Relaxed structures: InGa3Se4Te2

One point defect at a time was put into InGa3Se4Te2: Te vacancy (next to 1 Ga and 2 In); In interstitial; F interstitial. The perfect cell has 30 atoms. Its lattice was held, and the atoms relaxed.

InGa3Se4Te2 (Cm), relaxed in r2SCAN+D4:
{"group": "Cm", "cell": {"a": 13.199, "b": 4.034, "c": 11.728, "beta": 114.78}, "sites": [["Ga", "2a", 0.1554, 0, 0.5897], ["Ga", "2a", 0.1554, 0, 0.0708], ["Ga", "2a", 0.3406, 0.5, 0.9306], ["In", "2a", 0.3363, 0.5, 0.4294], ["Se", "2a", 0.0019, 0, 0.1222], ["Se", "2a", 0.0031, 0, 0.6411], ["Se", "2a", 0.151, 0.5, 0.4605], ["Se", "2a", 0.1616, 0.5, 0.9464], ["Te", "2a", 0.3468, 0, 0.2703], ["Te", "2a", 0.3479, 0, 0.7891]]}

A neutral Te vacancy (next to 1 Ga and 2 In) in InGa3Se4Te2 (Cm), 30-atom cell, relaxed in r2SCAN:
29
Lattice="6.6314 -6.0841 0.0106 6.6314 6.0841 0.0106 -4.9836 0 10.7878" pbc="T T T"
Ga 1.545 0 0.221
Ga 8.326 -2.031 0.937
Ga 8.326 2.031 0.937
Se 6.016 -2.038 1.332
Se -0.515 0 1.261
Se 6.016 2.038 1.332
Te 3.154 -3.836 3.07
Te 3.154 3.836 3.07
In 2.377 -1.449 4.602
In 2.377 1.449 4.602
In 8.95 0 4.652
Se 6.396 -4.092 5.04
Se 6.327 0 4.997
Se 6.396 4.092 5.04
Ga 5.755 -2.05 6.35
Ga -0.926 0 6.335
Ga 5.755 2.05 6.35
Se 3.49 -2.105 6.847
Se 3.49 2.105 6.847
Se -3.186 0 6.911
Te 0.64 -4.074 8.533
Te 0.684 0 8.481
Te 0.64 4.074 8.533
Ga -0.032 -2 10.019
Ga -0.032 2 10.019
Ga 6.453 0 10.054
Se 4.129 -4.01 10.263
Se 4.129 4.01 10.263
Se 4.038 0 10.394

A neutral Te vacancy (next to 1 Ga and 2 In) in InGa3Se4Te2 (Cm), 30-atom cell, relaxed in PBEsol:
29
Lattice="6.5362 -6.0294 0.0319 6.5362 6.0294 0.0319 -4.877 0 10.5524" pbc="T T T"
Ga 1.499 0 0.248
Ga 8.208 -2.014 0.943
Ga 8.208 2.014 0.943
Se -0.555 0 1.316
Se 5.902 -2.019 1.399
Se 5.902 2.019 1.399
Te 3.208 -3.808 3.003
Te 3.208 3.808 3.003
In 2.37 -1.445 4.509
In 2.37 1.445 4.509
In 8.84 0 4.589
Se 6.291 -4.051 4.892
Se 6.215 0 4.853
Se 6.291 4.051 4.892
Ga 5.694 -2.029 6.244
Ga -0.886 0 6.211
Ga 5.694 2.029 6.244
Se 3.428 -2.091 6.785
Se -3.145 0 6.827
Se 3.428 2.091 6.785
Te 0.736 -4.036 8.348
Te 0.783 0 8.298
Te 0.736 4.036 8.348
Ga 0 -1.982 9.83
Ga 0 1.982 9.83
Ga 6.394 0 9.873
Se 4.065 -3.961 9.993
Se 4.065 3.961 9.993
Se 3.973 0 10.126

A neutral Te vacancy (next to 1 Ga and 2 In) in InGa3Se4Te2 (Cm), 30-atom cell, relaxed in r2SCAN+D4:
29
Lattice="6.5995 -6.0503 0.0188 6.5995 6.0503 0.0188 -4.9461 0 10.6341" pbc="T T T"
Ga 1.528 0 0.247
Ga 8.277 -2.015 0.928
Ga 8.277 2.015 0.928
Se -0.526 0 1.295
Se 5.977 -2.019 1.362
Se 5.977 2.019 1.362
Te 3.171 -3.824 3.02
Te 3.171 3.824 3.02
In 2.385 -1.443 4.522
In 2.385 1.443 4.522
In 8.913 0 4.609
Se 6.371 -4.067 4.943
Se 6.292 0 4.901
Se 6.371 4.067 4.943
Ga -0.908 0 6.237
Ga 5.734 -2.039 6.263
Ga 5.734 2.039 6.263
Se 3.475 -2.092 6.778
Se -3.157 0 6.846
Se 3.475 2.092 6.778
Te 0.667 -4.05 8.417
Te 0.712 0 8.365
Te 0.667 4.05 8.417
Ga -0.026 -1.988 9.896
Ga 6.435 0 9.939
Ga -0.026 1.988 9.896
Se 4.106 -3.988 10.109
Se 4.106 3.988 10.109
Se 4.018 0 10.22

A neutral In interstitial in InGa3Se4Te2 (Cm), 30-atom cell, relaxed in r2SCAN:
31
Lattice="6.6314 -6.0841 0.0106 6.6314 6.0841 0.0106 -4.9836 0 10.7878" pbc="T T T"
Ga 8.439 -1.907 0.703
Ga 1.807 -0.121 0.693
Ga 8.381 2.028 0.716
Se 6.04 -1.628 1.17
Se 6.04 5.684 1.17
Se 6.101 2.028 1.285
In 6.795 -4.056 2.42
Te 3.224 -4.056 2.916
Te 3.257 0.021 2.919
Te 3.257 4.035 2.919
In 2.317 -1.983 4.598
In 8.948 -0.045 4.609
In 2.511 2.028 4.852
Se 6.34 0.026 5.038
Se 6.34 4.03 5.038
Se -0.208 2.028 5.292
Ga 5.683 -1.956 6.433
Ga -0.948 -0.072 6.422
Ga 5.863 2.028 6.458
Se 3.401 -1.99 6.895
Se 10.032 -0.038 6.905
Se 3.647 2.028 7.156
Te 0.644 0 8.504
Te 0.644 4.056 8.504
Te 0.845 -4.056 8.557
Ga -0.13 -2.039 9.938
Ga 6.502 0.011 9.948
Ga -0.121 2.028 10.044
Se 4.08 0.093 10.122
Se 4.08 3.963 10.122
Se 4.073 -4.056 10.295

A neutral In interstitial in InGa3Se4Te2 (Cm), 30-atom cell, relaxed in PBEsol:
31
Lattice="6.5362 -6.0294 0.0319 6.5362 6.0294 0.0319 -4.877 0 10.5524" pbc="T T T"
Ga 8.3 -1.893 0.722
Ga 1.764 -0.117 0.69
Ga 8.252 2.01 0.741
Se 5.9 -1.585 1.259
Se 5.9 5.605 1.259
Se 5.974 2.01 1.352
In 6.795 -4.02 2.347
Te 3.321 0.017 2.839
Te 3.321 4.003 2.839
Te 3.261 -4.02 2.855
In 2.299 -1.961 4.511
In 8.835 -0.049 4.543
In 2.499 2.01 4.744
Se 6.221 0.032 4.901
Se 6.221 3.988 4.901
Se 6.315 -4.02 5.162
Ga 5.615 -1.927 6.333
Ga -0.921 -0.083 6.301
Ga 5.796 2.01 6.361
Se 3.332 -1.965 6.835
Se 9.868 -0.045 6.867
Se 3.576 2.01 7.082
Te 0.746 -0.004 8.32
Te 0.746 4.024 8.32
Te 0.927 -4.02 8.388
Ga -0.104 -2.019 9.752
Ga 6.433 0.009 9.784
Ga -0.084 2.01 9.835
Se 4.008 0.087 9.86
Se 4.008 3.932 9.86
Se 4.015 -4.02 10.016

A neutral In interstitial in InGa3Se4Te2 (Cm), 30-atom cell, relaxed in r2SCAN+D4:
31
Lattice="6.5995 -6.0503 0.0188 6.5995 6.0503 0.0188 -4.9461 0 10.6341" pbc="T T T"
Ga 8.391 -1.911 0.707
Ga 1.791 -0.106 0.689
Ga 8.34 2.017 0.723
Se 6 -1.61 1.204
Se 6 5.644 1.204
Se 6.068 2.017 1.315
In 6.792 -4.034 2.384
Te 3.24 -4.034 2.882
Te 3.303 -0.001 2.862
Te 3.303 4.034 2.862
In 2.313 -1.969 4.551
In 8.912 -0.048 4.57
In 2.489 2.017 4.731
Se 6.305 0.021 4.949
Se 6.305 4.013 4.949
Se 6.375 -4.034 5.227
Ga -0.945 -0.076 6.34
Ga 5.655 -1.94 6.359
Ga 5.823 2.017 6.363
Se 3.383 -1.977 6.85
Se 3.383 6.01 6.85
Se 3.606 2.017 7.043
Te 0.848 -4.034 8.441
Te 0.683 -0.001 8.385
Te 0.683 4.034 8.385
Ga -0.124 -2.021 9.814
Ga 6.475 0.004 9.832
Ga -0.098 2.017 9.913
Se 4.06 0.082 9.971
Se 4.06 3.952 9.971
Se 4.066 -4.034 10.113

A neutral F interstitial in InGa3Se4Te2 (Cm), 30-atom cell, relaxed in r2SCAN:
31
Lattice="6.6314 -6.0841 0.0106 6.6314 6.0841 0.0106 -4.9836 0 10.7878" pbc="T T T"
Ga 8.44 2.028 0.674
Ga 8.196 -2.386 1.035
Ga 1.564 0.358 1.025
Se 5.974 -1.566 1.222
Se 6.094 2.028 1.233
Se 5.974 5.622 1.222
F 7.594 -4.056 1.951
Te 3.257 -4.056 2.906
Te 3.267 -0.01 2.995
Te 3.267 4.066 2.995
In 2.328 -2.066 4.628
In 8.959 0.038 4.639
In 2.385 2.028 4.698
Se 6.386 -4.056 4.984
Se 6.363 0.021 5.052
Se 6.363 4.035 5.052
Ga -0.858 0.035 6.35
Ga 5.773 -2.063 6.36
Ga 5.792 2.028 6.457
Se 3.494 -2.035 6.889
Se -3.137 0.007 6.878
Se 3.517 2.028 6.988
Te 0.666 -0.009 8.484
Te 0.666 4.065 8.484
Te 0.712 -4.056 8.606
Ga -0.223 -2.007 10.011
Ga 6.409 -0.021 10.021
Ga -0.114 2.028 9.975
Se 4.066 -4.056 10.17
Se -2.593 -1.97 10.313
Se 4.039 -0.058 10.323

A neutral F interstitial in InGa3Se4Te2 (Cm), 30-atom cell, relaxed in PBEsol:
31
Lattice="6.5362 -6.0294 0.0319 6.5362 6.0294 0.0319 -4.877 0 10.5524" pbc="T T T"
Ga 8.312 2.01 0.715
Ga 8.09 -2.333 1.01
Ga 1.553 0.323 0.978
Se 5.873 -1.48 1.276
Se 5.97 2.01 1.304
Se 5.873 5.499 1.276
F 7.445 -4.02 1.911
Te 3.331 -4.02 2.832
Te 3.285 0.005 2.932
Te 3.285 4.014 2.932
In 2.319 -2.051 4.539
In 8.855 0.041 4.571
In 2.353 2.01 4.636
Se 6.264 -4.02 4.847
Se 6.253 0.026 4.916
Se 6.253 3.993 4.916
Ga -0.833 0.034 6.225
Ga 5.703 -2.043 6.257
Ga 5.724 2.01 6.359
Se 3.427 -2.012 6.827
Se -3.109 0.002 6.795
Se 3.452 2.01 6.941
Te 0.77 -0.011 8.294
Te 0.77 4.03 8.294
Te 0.794 -4.02 8.444
Ga -0.183 -1.972 9.817
Ga 6.354 -0.038 9.849
Ga -0.073 2.01 9.769
Se 4.018 -4.02 9.896
Se 3.971 -0.074 10.079
Se 3.971 4.094 10.079

A neutral F interstitial in InGa3Se4Te2 (Cm), 30-atom cell, relaxed in r2SCAN+D4:
31
Lattice="6.5995 -6.0503 0.0188 6.5995 6.0503 0.0188 -4.9461 0 10.6341" pbc="T T T"
Ga 8.392 2.017 0.68
Ga 8.161 -2.359 1.012
Ga 1.562 0.343 0.993
Se 5.941 -1.55 1.25
Se 6.058 2.017 1.265
Se 5.941 5.584 1.25
F 7.557 -4.034 1.925
Te 3.285 -4.034 2.856
Te 3.27 -0.005 2.952
Te 3.27 4.039 2.952
In 2.324 -2.056 4.57
In 8.924 0.04 4.589
In 2.369 2.017 4.647
Se 6.344 -4.034 4.896
Se 6.329 0.023 4.961
Se 6.329 4.01 4.961
Ga 5.747 -2.05 6.277
Ga -0.852 0.033 6.258
Ga 5.766 2.017 6.373
Se 3.479 -2.02 6.831
Se -3.121 0.003 6.812
Se 3.501 2.017 6.932
Te 0.7 -0.01 8.363
Te 0.7 4.044 8.363
Te 0.732 -4.034 8.495
Ga -0.098 2.017 9.846
Ga -0.21 -1.988 9.885
Ga 6.389 -0.029 9.904
Se 4.058 -4.034 9.998
Se -2.582 -1.952 10.145
Se 4.018 -0.065 10.163
